Relaxed structures: SrSb2O6

Biaxial strain was applied to SrSb2O6 in the (0001) plane. Positive strain is tensile. The atoms and the rest of the lattice relaxed, so that the only stress is the imposed one.

SrSb2O6 (P-31m), -1.5% biaxial strain in the (0001) plane, relaxed in PBE (VASP):
{"group": "P-31m", "cell": {"a": 5.273, "c": 5.541}, "sites": [["O", "6k", 0, 0.3746, 0.2951], ["Sb", "2d", "1/3", "2/3", 0.5], ["Sr", "1a", 0, 0, 0]]}

SrSb2O6 (P-31m), +1.5% biaxial strain in the (0001) plane, relaxed in PBE (VASP):
{"group": "P-31m", "cell": {"a": 5.434, "c": 5.389}, "sites": [["O", "6k", 0, 0.3792, 0.2927], ["Sb", "2d", "1/3", "2/3", 0.5], ["Sr", "1a", 0, 0, 0]]}

SrSb2O6 (P-31m), +3% biaxial strain in the (0001) plane, relaxed in PBE (VASP):
{"group": "P-31m", "cell": {"a": 5.514, "c": 5.316}, "sites": [["O", "6k", 0, 0.3808, 0.2916], ["Sb", "2d", "1/3", "2/3", 0.5], ["Sr", "1a", 0, 0, 0]]}

SrSb2O6 (P-31m), +3% biaxial strain in the (0001) plane, other dimensions held, relaxed in PBE (VASP):
{"group": "P-31m", "cell": {"a": 5.514, "c": 5.464}, "sites": [["O", "6k", 0, 0.3809, 0.296], ["Sb", "2d", "1/3", "2/3", 0.5], ["Sr", "1a", 0, 0, 0]]}
